Relaxed structures: CaLaSi2

In CaLaSi2, every Ca atom was replaced by Sr or Y. Each began in the structure of CaLaSi2, and the atoms and the lattice relaxed within its symmetry.

CaLaSi2 (Pmc21), relaxed in PBEsol (our DFT code):
{"group": "Pmc2_1", "cell": {"a": 3.907, "b": 5.853, "c": 8.352}, "sites": [["Ca", "2a", 0, 0.1383, 0.9997], ["La", "2b", 0.5, 0.3575, 0.3612], ["Si", "2a", 0, 0.371, 0.6457], ["Si", "2b", 0.5, 0.134, 0.7132]]}

CaLaSi2 (Pmc21), relaxed in SOGGA (VASP):
{"group": "Pmc2_1", "cell": {"a": 3.896, "b": 5.84, "c": 8.323}, "sites": [["Ca", "2a", 0, 0.1385, 0.9998], ["La", "2b", 0.5, 0.3577, 0.3611], ["Si", "2a", 0, 0.3711, 0.6459], ["Si", "2b", 0.5, 0.1345, 0.713]]}

CaLaSi2 (Pmc21), relaxed in r2SCAN+SOC (our DFT code):
{"group": "Pmc2_1", "cell": {"a": 3.947, "b": 5.923, "c": 8.47}, "sites": [["Ca", "2a", 0, 0.1369, 0.9997], ["La", "2b", 0.5, 0.357, 0.3611], ["Si", "2a", 0, 0.3692, 0.6455], ["Si", "2b", 0.5, 0.1356, 0.7135]]}

CaLaSi2 (Pmc21), relaxed in HSE06 (our DFT code):
{"group": "Pmc2_1", "cell": {"a": 3.935, "b": 5.925, "c": 8.448}, "sites": [["Ca", "2a", 0, 0.1371, 0.0001], ["La", "2b", 0.5, 0.3575, 0.3603], ["Si", "2a", 0, 0.3699, 0.6454], ["Si", "2b", 0.5, 0.1362, 0.7139]]}

SrLaSi2 (Pmc21), relaxed in PBEsol (our DFT code):
{"group": "Pmc2_1", "cell": {"a": 3.97, "b": 6.027, "c": 8.517}, "sites": [["La", "2b", 0.5, 0.3566, 0.3616], ["Si", "2a", 0, 0.3776, 0.6471], ["Si", "2b", 0.5, 0.149, 0.71], ["Sr", "2a", 0, 0.1372, 0.0011]]}

SrLaSi2 (Pmc21), relaxed in SOGGA (VASP):
{"group": "Pmc2_1", "cell": {"a": 3.958, "b": 6.012, "c": 8.484}, "sites": [["La", "2b", 0.5, 0.3567, 0.3615], ["Si", "2a", 0, 0.3775, 0.6472], ["Si", "2b", 0.5, 0.1493, 0.7099], ["Sr", "2a", 0, 0.1373, 0.0011]]}

SrLaSi2 (Pmc21), relaxed in r2SCAN+SOC (our DFT code):
{"group": "Pmc2_1", "cell": {"a": 4.015, "b": 6.105, "c": 8.653}, "sites": [["La", "2b", 0.5, 0.3576, 0.3622], ["Si", "2a", 0, 0.3761, 0.6467], ["Si", "2b", 0.5, 0.1504, 0.71], ["Sr", "2a", 0, 0.1365, 0.0009]]}

SrLaSi2 (Pmc21), relaxed in HSE06 (our DFT code):
{"group": "Pmc2_1", "cell": {"a": 4.002, "b": 6.106, "c": 8.623}, "sites": [["La", "2b", 0.5, 0.3588, 0.3621], ["Si", "2a", 0, 0.3762, 0.6467], ["Si", "2b", 0.5, 0.1507, 0.7098], ["Sr", "2a", 0, 0.1367, 0.0011]]}

YLaSi2 (Pmc21), relaxed in PBEsol (our DFT code):
{"group": "Pmc2_1", "cell": {"a": 3.89, "b": 5.837, "c": 8.115}, "sites": [["La", "2b", 0.5, 0.3667, 0.3589], ["Si", "2a", 0, 0.3613, 0.6459], ["Si", "2b", 0.5, 0.1177, 0.716], ["Y", "2a", 0, 0.135, 0.999]]}

YLaSi2 (Pmc21), relaxed in SOGGA (VASP):
{"group": "Pmc2_1", "cell": {"a": 3.878, "b": 5.818, "c": 8.084}, "sites": [["La", "2b", 0.5, 0.3667, 0.3589], ["Si", "2a", 0, 0.3615, 0.646], ["Si", "2b", 0.5, 0.1184, 0.7158], ["Y", "2a", 0, 0.1353, 0.9991]]}

YLaSi2 (Pmc21), relaxed in r2SCAN+SOC (our DFT code):
{"group": "Pmc2_1", "cell": {"a": 3.931, "b": 5.913, "c": 8.226}, "sites": [["La", "2b", 0.5, 0.3658, 0.3587], ["Si", "2a", 0, 0.3601, 0.6461], ["Si", "2b", 0.5, 0.1191, 0.7161], ["Y", "2a", 0, 0.1339, 0.9988]]}

YLaSi2 (Pmc21), relaxed in HSE06 (our DFT code):
{"group": "Pmc2_1", "cell": {"a": 3.922, "b": 5.882, "c": 8.203}, "sites": [["La", "2b", 0.5, 0.3663, 0.3598], ["Si", "2a", 0, 0.3617, 0.6455], ["Si", "2b", 0.5, 0.1198, 0.7163], ["Y", "2a", 0, 0.1334, 0.9982]]}

YLaSi2 (Pmc21), held on the lattice of CaLaSi2, relaxed in r2SCAN (our DFT code):
{"group": "Pmc2_1", "cell": {"a": 3.947, "b": 5.922, "c": 8.47}, "sites": [["La", "2b", 0.5, 0.3654, 0.3602], ["Si", "2a", 0, 0.3624, 0.6457], ["Si", "2b", 0.5, 0.1193, 0.7159], ["Y", "2a", 0, 0.1336, 0.998]]}

YLaSi2 (Pmc21), held on the lattice of CaLaSi2, relaxed in PBEsol (our DFT code):
{"group": "Pmc2_1", "cell": {"a": 3.907, "b": 5.853, "c": 8.352}, "sites": [["La", "2b", 0.5, 0.3661, 0.3606], ["Si", "2a", 0, 0.3638, 0.6457], ["Si", "2b", 0.5, 0.1181, 0.7157], ["Y", "2a", 0, 0.1345, 0.9978]]}

YLaSi2 (Pmc21), held on the lattice of CaLaSi2, relaxed in SOGGA (VASP):
{"group": "Pmc2_1", "cell": {"a": 3.897, "b": 5.84, "c": 8.322}, "sites": [["La", "2b", 0.5, 0.3661, 0.3606], ["Si", "2a", 0, 0.3639, 0.6459], ["Si", "2b", 0.5, 0.1187, 0.7154], ["Y", "2a", 0, 0.1347, 0.9978]]}

YLaSi2 (Pmc21), held on the lattice of CaLaSi2, relaxed in r2SCAN+SOC (our DFT code):
{"group": "Pmc2_1", "cell": {"a": 3.947, "b": 5.924, "c": 8.471}, "sites": [["La", "2b", 0.5, 0.3653, 0.3601], ["Si", "2a", 0, 0.3625, 0.6457], ["Si", "2b", 0.5, 0.1193, 0.7159], ["Y", "2a", 0, 0.1337, 0.9981]]}

YLaSi2 (Pmc21), held on the lattice of CaLaSi2, relaxed in HSE06 (our DFT code):
{"group": "Pmc2_1", "cell": {"a": 3.934, "b": 5.926, "c": 8.447}, "sites": [["La", "2b", 0.5, 0.3655, 0.3607], ["Si", "2a", 0, 0.3637, 0.645], ["Si", "2b", 0.5, 0.1203, 0.7163], ["Y", "2a", 0, 0.1331, 0.9978]]}
